Relaxed structures: Mg3Hg4STe6

In Mg3Hg4STe6, every Hg atom was replaced by Be or Zn. Each began in the structure of Mg3Hg4STe6, and the atoms and the lattice relaxed within its symmetry.

Mg3Be4STe6 (R3m), relaxed in PBEsol (VASP):
{"group": "R3m", "cell": {"a": 4.11, "c": 72.214}, "sites": [["Be", "3a", 0, 0, 0.0007], ["Be", "3a", 0, 0, 0.1458], ["Be", "3a", 0, 0, 0.4343], ["Be", "3a", 0, 0, 0.5672], ["Mg", "3a", 0, 0, 0.2848], ["Mg", "3a", 0, 0, 0.7183], ["Mg", "3a", 0, 0, 0.8513], ["S", "3a", 0, 0, 0.1745], ["Te", "3a", 0, 0, 0.0342], ["Te", "3a", 0, 0, 0.3235], ["Te", "3a", 0, 0, 0.4679], ["Te", "3a", 0, 0, 0.6007], ["Te", "3a", 0, 0, 0.757], ["Te", "3a", 0, 0, 0.89]]}

Mg3Zn4STe6 (R3m), relaxed in PBEsol (VASP):
{"group": "R3m", "cell": {"a": 4.318, "c": 74.557}, "sites": [["Mg", "3a", 0, 0, 0.2844], ["Mg", "3a", 0, 0, 0.7168], ["Mg", "3a", 0, 0, 0.852], ["S", "3a", 0, 0, 0.1776], ["Te", "3a", 0, 0, 0.0355], ["Te", "3a", 0, 0, 0.3219], ["Te", "3a", 0, 0, 0.4679], ["Te", "3a", 0, 0, 0.6031], ["Te", "3a", 0, 0, 0.7543], ["Te", "3a", 0, 0, 0.8896], ["Zn", "3a", 0, 0, 0.0002], ["Zn", "3a", 0, 0, 0.1464], ["Zn", "3a", 0, 0, 0.4326], ["Zn", "3a", 0, 0, 0.5678]]}
